Relaxed structures: GaAlAs2

One point defect at a time was put into GaAlAs2: Al vacancy (site 3 of 3); Ga vacancy (site 3 of 3); As interstitial. The perfect cell has 48 atoms. Its lattice was held, and the atoms relaxed.

GaAlAs2 (Pm), relaxed in r2SCAN:
{"group": "Pm", "cell": {"a": 6.946, "b": 4.013, "c": 9.825, "beta": 90.03}, "sites": [["Al", "1a", 0.3329, 0, 0.6665], ["Al", "1a", 0.6664, 0, 0.3338], ["Al", "1b", 0.4991, 0.5, 0.0003], ["As", "1a", 0.3337, 0, 0.9164], ["As", "1a", 0.6666, 0, 0.5836], ["As", "1a", 0.9996, 0, 0.2497], ["As", "1b", 0.1671, 0.5, 0.5831], ["As", "1b", 0.5006, 0.5, 0.2502], ["As", "1b", 0.833, 0.5, 0.9169], ["Ga", "1a", 0.0004, 0, 0.9997], ["Ga", "1b", 0.1666, 0.5, 0.3329], ["Ga", "1b", 0.8341, 0.5, 0.6669]]}

GaAlAs2 (Pm), relaxed in PBEsol:
{"group": "Pm", "cell": {"a": 6.939, "b": 4.01, "c": 9.815, "beta": 90.03}, "sites": [["Al", "1a", 0.333, 0, 0.6664], ["Al", "1a", 0.6665, 0, 0.3338], ["Al", "1b", 0.4992, 0.5, 0.0003], ["As", "1a", 0.3333, 0, 0.9164], ["As", "1a", 0.6671, 0, 0.5839], ["As", "1a", 0.9997, 0, 0.2495], ["As", "1b", 0.1668, 0.5, 0.5828], ["As", "1b", 0.5002, 0.5, 0.2504], ["As", "1b", 0.8333, 0.5, 0.9169], ["Ga", "1a", 0.0003, 0, 0.9998], ["Ga", "1b", 0.1663, 0.5, 0.3328], ["Ga", "1b", 0.8342, 0.5, 0.667]]}

A neutral Al vacancy (site 3 of 3) in GaAlAs2 (Pm), 48-atom cell, relaxed in r2SCAN:
47
Lattice="6.9458 8.0265 0.0017 6.9458 -8.0265 0.0017 6.9434 0 -9.8237" pbc="T T T"
Al 17.356 2.007 -9.818
As 10.437 2.007 -7.466
As 10.418 -6.02 -7.363
As 13.904 -4.015 -7.374
As 10.415 -2.008 -7.369
As 17.361 -2.005 -7.367
As 6.958 0.002 -7.376
As 13.895 -0.003 -7.372
As 13.895 4.016 -7.372
Ga 12.733 -2.013 -6.551
Al 9.29 0.032 -6.577
Ga 12.713 2.007 -6.587
Al 9.29 3.981 -6.577
Ga 12.733 6.026 -6.551
Ga 12.745 -6.02 -6.549
Al 9.263 -4.012 -6.547
Al 16.209 -0.002 -6.545
As 9.263 -4.016 -4.089
As 5.782 -1.991 -4.086
As 12.727 -2.022 -4.084
As 9.264 0.006 -4.098
As 16.208 0.002 -4.088
As 5.778 2.007 -4.089
As 12.736 2.007 -4.1
As 9.264 4.007 -4.098
Ga 8.096 -2.007 -3.271
Al 11.584 -0.004 -3.28
Ga 8.094 2.007 -3.268
Al 11.584 4.017 -3.28
Ga 8.096 6.02 -3.271
Ga 8.117 -6.02 -3.232
Al 11.568 -4.029 -3.21
Al 4.622 0.016 -3.212
As 8.249 -6.02 -0.784
As 4.645 -4.016 -0.825
As 8.094 -2 -0.814
As 11.591 0.003 -0.823
As 4.535 0.122 -0.762
As 8.084 2.007 -0.808
As 4.535 3.891 -0.762
As 8.094 6.013 -0.814
Ga 6.983 -7.99 -0.013
Ga 6.983 -4.049 -0.013
Al 3.495 -1.966 -0.005
Al 10.44 -2.048 -0.004
Ga 6.859 0.01 -0.011
Ga 6.859 4.003 -0.011

A neutral Al vacancy (site 3 of 3) in GaAlAs2 (Pm), 48-atom cell, relaxed in PBEsol:
47
Lattice="6.9388 8.0194 0.0021 6.9388 -8.0194 0.0021 6.9359 0 -9.8128" pbc="T T T"
As 10.428 2.005 -7.588
As 10.41 -6.015 -7.352
As 13.893 -4.011 -7.374
As 10.404 -2.005 -7.364
As 17.342 -2.005 -7.362
As 6.954 0.002 -7.376
As 13.87 -0.001 -7.364
As 13.87 4.01 -7.364
Al 9.292 0.055 -6.589
Ga 12.669 2.005 -6.583
Al 9.292 3.955 -6.589
Ga 12.737 -6.015 -6.541
Al 9.249 -4.008 -6.537
Ga 12.717 -2.014 -6.54
Al 16.188 -0.001 -6.535
Ga 12.717 6.024 -6.54
As 9.252 -4.016 -4.075
As 5.775 -1.98 -4.075
As 12.714 -2.03 -4.073
As 9.254 0.013 -4.105
As 16.191 0.007 -4.073
As 5.768 2.005 -4.078
As 12.73 2.005 -4.097
As 9.254 3.997 -4.105
Ga 8.092 -2.003 -3.27
Al 11.572 -0.002 -3.278
Ga 8.084 2.005 -3.26
Al 11.572 4.012 -3.278
Ga 8.092 6.013 -3.27
Ga 8.103 -6.015 -3.199
Al 11.553 -4.029 -3.173
Al 4.614 0.019 -3.175
As 4.657 -4.011 -0.822
As 8.085 -1.991 -0.812
As 11.596 0.001 -0.82
As 8.063 2.005 -0.8
As 8.085 6.001 -0.812
As 8.359 -6.015 -0.743
As 4.471 0.215 -0.713
As 4.471 3.795 -0.713
Ga 7 -7.959 -0.027
Ga 7 -4.07 -0.027
Al 10.444 -2.058 -0.017
Al 3.505 -1.951 -0.019
Ga 6.822 0.006 -0.016
Al 10.402 2.005 0.002
Ga 6.822 4.004 -0.016

A neutral Ga vacancy (site 3 of 3) in GaAlAs2 (Pm), 48-atom cell, relaxed in r2SCAN:
47
Lattice="6.9458 8.0265 0.0017 6.9458 -8.0265 0.0017 6.9434 0 -9.8237" pbc="T T T"
Al 10.423 -1.999 -9.82
Al 17.368 -2.014 -9.818
Al 10.431 2.007 -9.816
As 13.894 -4.016 -7.369
As 10.407 -1.99 -7.356
As 6.948 0.003 -7.371
As 13.896 0.005 -7.376
As 10.402 2.007 -7.355
As 17.357 2.007 -7.375
As 13.896 4.008 -7.376
As 10.407 6.003 -7.356
Ga 12.729 -2.009 -6.553
Ga 12.727 2.007 -6.551
Ga 12.729 6.023 -6.553
Ga 12.746 -6.02 -6.517
Al 9.267 -4.008 -6.55
Al 9.249 0.015 -6.474
Al 16.213 -0.005 -6.548
Al 9.249 3.998 -6.474
As 9.279 -4.019 -4.092
As 5.776 -2.02 -4.096
As 12.722 -1.993 -4.095
As 16.225 0.006 -4.091
As 5.904 2.007 -4.082
As 12.711 2.007 -4.09
As 9.163 0.114 -4.022
As 9.163 3.899 -4.022
Ga 8.085 -6.02 -3.273
Al 11.624 -4.044 -3.284
Ga 8.115 -1.967 -3.285
Al 4.679 0.031 -3.286
Al 11.507 0.008 -3.285
Al 11.507 4.005 -3.285
Ga 8.115 5.98 -3.285
As 8.13 2.007 -0.907
As 8.109 -6.02 -0.815
As 4.633 -4.007 -0.825
As 8.108 -2.009 -0.822
As 4.641 0.003 -0.824
As 11.578 -0.006 -0.823
As 4.641 4.01 -0.824
As 8.108 6.022 -0.822
Ga 6.944 -4.01 -0.003
Ga 6.972 0.031 -0.034
Ga 13.89 -0.003 -0.001
Al 10.421 2.007 -0.028
Ga 6.972 3.982 -0.034

A neutral Ga vacancy (site 3 of 3) in GaAlAs2 (Pm), 48-atom cell, relaxed in PBEsol:
47
Lattice="6.9388 8.0194 0.0021 6.9388 -8.0194 0.0021 6.9359 0 -9.8128" pbc="T T T"
Al 10.405 -1.993 -9.805
Al 17.344 -2.017 -9.803
Al 10.421 2.005 -9.804
As 13.882 -4.017 -7.355
As 6.943 0.007 -7.357
As 13.884 0.011 -7.382
As 17.349 2.005 -7.366
As 13.884 3.999 -7.382
As 10.396 -1.979 -7.337
As 10.389 2.005 -7.337
As 10.396 5.989 -7.337
Ga 12.733 -6.015 -6.48
Al 9.258 -4.007 -6.542
Ga 12.722 -2.006 -6.549
Al 16.197 -0.003 -6.54
Ga 12.715 2.005 -6.544
Ga 12.722 6.015 -6.549
Al 9.238 0.019 -6.433
Al 9.238 3.991 -6.433
As 9.278 -4.014 -4.083
As 5.774 -2.022 -4.093
As 12.713 -1.988 -4.091
As 16.217 0.005 -4.08
As 12.693 2.005 -4.083
As 9.093 0.204 -3.97
As 6.027 2.005 -4.035
As 9.093 3.806 -3.97
Ga 8.077 -6.015 -3.271
Al 11.634 -4.065 -3.293
Ga 8.122 -1.952 -3.293
Al 11.466 0.005 -3.29
Al 4.695 0.055 -3.295
Al 11.466 4.004 -3.29
Ga 8.122 5.962 -3.293
As 8.112 2.005 -1.031
As 8.095 -6.015 -0.813
As 4.62 -4.004 -0.824
As 8.093 -2.005 -0.826
As 4.641 0.003 -0.828
As 11.559 -0.005 -0.822
As 4.641 4.007 -0.828
As 8.093 6.015 -0.826
Ga 6.976 0.051 -0.051
Ga 6.976 3.958 -0.051
Ga 6.931 -4.007 -0.001
Ga 13.87 -0.002 0.001
Al 10.378 2.005 -0.036

A neutral As interstitial in GaAlAs2 (Pm), 48-atom cell, spin-polarized, relaxed in r2SCAN:
49
Lattice="6.9458 8.0265 0.0017 6.9458 -8.0265 0.0017 6.9434 0 -9.8237" pbc="T T T"
Ga 13.936 -3.997 -9.792
Al 10.471 -2.006 -9.797
Ga 13.934 -0.015 -9.792
Al 17.405 1.953 -9.763
Al 10.459 2.062 -9.763
As 17.35 -2.006 -7.506
As 10.481 -2.006 -7.35
As 7.047 0.039 -7.42
As 13.993 3.974 -7.421
As 10.461 -6.054 -7.324
As 13.942 -4.019 -7.335
As 13.941 0.006 -7.336
As 10.462 2.042 -7.322
Ga 12.812 6.019 -6.89
Al 9.342 -4.014 -6.553
Al 9.343 0.002 -6.552
Ga 12.783 -6.038 -6.544
Ga 12.795 -2.007 -6.528
Al 16.258 -0.026 -6.517
Ga 12.784 2.025 -6.543
Al 9.313 4.041 -6.516
As 11.715 6.012 -4.797
As 9.388 -4.054 -4.108
As 12.778 -2.007 -4.077
As 9.39 0.039 -4.107
As 5.829 1.925 -4.094
As 12.778 2.087 -4.091
As 16.179 0.044 -4.048
As 9.233 3.965 -4.048
Ga 8.116 -5.966 -3.252
Al 11.686 -4.06 -3.284
Al 11.689 0.047 -3.282
Ga 8.114 1.951 -3.254
Ga 8.134 6.018 -3.255
Ga 8.485 -2.008 -3.201
Al 4.594 0.021 -3.189
Al 11.543 3.992 -3.187
As 6.147 -2.001 -2.877
As 8.167 -5.971 -0.811
As 11.667 0.018 -0.835
As 8.167 1.957 -0.813
As 4.72 3.997 -0.837
As 8.166 6.02 -0.807
As 4.638 -4.064 -0.725
As 8.249 -2.005 -0.725
As 4.637 0.053 -0.725
Al 10.546 -2.006 -0.059
Ga 0.091 0.033 -0.04
Ga 7.037 3.98 -0.041

A neutral As interstitial in GaAlAs2 (Pm), 48-atom cell, spin-polarized, relaxed in PBEsol:
49
Lattice="6.9388 8.0194 0.0021 6.9388 -8.0194 0.0021 6.9359 0 -9.8128" pbc="T T T"
Ga 13.925 -3.99 -9.78
Al 10.468 -2.004 -9.795
Ga 13.923 -0.018 -9.782
Al 17.384 1.943 -9.746
Al 10.445 2.068 -9.747
As 17.347 -2.002 -7.506
As 7.044 0.038 -7.409
As 13.983 3.972 -7.408
As 10.459 -6.054 -7.31
As 13.939 -4.013 -7.328
As 10.482 -2.004 -7.348
As 13.938 0.004 -7.329
As 10.458 2.047 -7.309
Ga 12.809 6.014 -6.844
Al 9.341 -4.012 -6.551
Ga 12.78 -6.028 -6.543
Ga 12.79 -2.005 -6.524
Al 9.341 0.004 -6.55
Al 16.254 -0.037 -6.502
Ga 12.779 2.019 -6.544
Al 9.318 4.05 -6.502
As 11.612 6.009 -4.787
As 9.375 -4.053 -4.107
As 12.767 -2.006 -4.076
As 9.375 0.043 -4.106
As 5.828 1.928 -4.099
As 12.767 2.079 -4.097
As 16.161 0.045 -4.037
As 9.221 3.963 -4.038
Al 11.675 -4.055 -3.284
Al 11.675 0.044 -3.284
Ga 8.103 -5.958 -3.245
Ga 8.443 -2.006 -3.232
Al 4.594 0.034 -3.185
Ga 8.102 1.946 -3.245
Al 11.532 3.971 -3.181
Ga 8.125 6.014 -3.247
As 6.1 -2.005 -2.817
As 8.156 -5.965 -0.808
As 11.661 0.019 -0.838
As 8.156 1.956 -0.807
As 4.721 3.991 -0.84
As 8.159 6.015 -0.804
As 4.64 -4.067 -0.719
As 8.226 -2.005 -0.748
As 4.639 0.06 -0.721
Al 10.532 -2.004 -0.081
Ga 0.093 0.029 -0.037
Ga 7.032 3.981 -0.036
